Relaxed structures: B3P2Sb

In B3P2Sb, every P atom was replaced by N or As. Each began in the structure of B3P2Sb, and the atoms and the lattice relaxed within its symmetry.

B3P2Sb (Imm2), relaxed in WC (GPAW):
{"group": "Imm2", "cell": {"a": 3.347, "b": 10.055, "c": 4.761}, "sites": [["B", "2a", 0, 0, 0.0495], ["B", "4d", 0, 0.3169, 0.9769], ["P", "4d", 0, 0.1697, 0.2474], ["Sb", "2b", 0, 0.5, 0.2519]]}

B3P2Sb (Imm2), relaxed in revPBE+D3(BJ) (CP2K):
{"group": "Imm2", "cell": {"a": 3.314, "b": 9.959, "c": 4.718}, "sites": [["B", "2a", 0, 0, 0.0521], ["B", "4d", 0, 0.3162, 0.9757], ["P", "4d", 0, 0.17, 0.2475], ["Sb", "2b", 0, 0.5, 0.2515]]}

B3As2Sb (Imm2), relaxed in PBE (VASP):
{"group": "Imm2", "cell": {"a": 3.513, "b": 10.542, "c": 4.977}, "sites": [["As", "4d", 0, 0.1686, 0.2484], ["B", "2a", 0, 0, 0.0295], ["B", "4d", 0, 0.3235, 0.986], ["Sb", "2b", 0, 0.5, 0.2517]]}

B3As2Sb (Imm2), relaxed in WC (GPAW):
{"group": "Imm2", "cell": {"a": 3.479, "b": 10.442, "c": 4.929}, "sites": [["As", "4d", 0, 0.1686, 0.7514], ["B", "2a", 0, 0, 0.9716], ["B", "4d", 0, 0.3238, 0.0135], ["Sb", "2b", 0, 0.5, 0.7485]]}

B3As2Sb (Imm2), relaxed in revPBE+D3(BJ) (CP2K):
{"group": "Imm2", "cell": {"a": 3.458, "b": 10.376, "c": 4.898}, "sites": [["As", "4d", 0, 0.1688, 0.7514], ["B", "2a", 0, 0, 0.9702], ["B", "4d", 0, 0.3234, 0.0142], ["Sb", "2b", 0, 0.5, 0.7486]]}

B3As2Sb (Imm2), held on the lattice of B3P2Sb, relaxed in PBE (VASP):
{"group": "Imm2", "cell": {"a": 3.371, "b": 10.128, "c": 4.798}, "sites": [["As", "4d", 0, 0.1689, 0.7509], ["B", "2a", 0, 0, 0.9683], ["B", "4d", 0, 0.323, 0.015], ["Sb", "2b", 0, 0.5, 0.7499]]}

B3As2Sb (Imm2), held on the lattice of B3P2Sb, relaxed in WC (GPAW):
{"group": "Imm2", "cell": {"a": 3.348, "b": 10.055, "c": 4.761}, "sites": [["As", "4d", 0, 0.1688, 0.7508], ["B", "2a", 0, 0, 0.9699], ["B", "4d", 0, 0.3235, 0.0143], ["Sb", "2b", 0, 0.5, 0.7499]]}

B3As2Sb (Imm2), held on the lattice of B3P2Sb, relaxed in revPBE+D3(BJ) (CP2K):
{"group": "Imm2", "cell": {"a": 3.314, "b": 9.96, "c": 4.718}, "sites": [["As", "4d", 0, 0.169, 0.7508], ["B", "2a", 0, 0, 0.9683], ["B", "4d", 0, 0.3231, 0.0151], ["Sb", "2b", 0, 0.5, 0.7501]]}
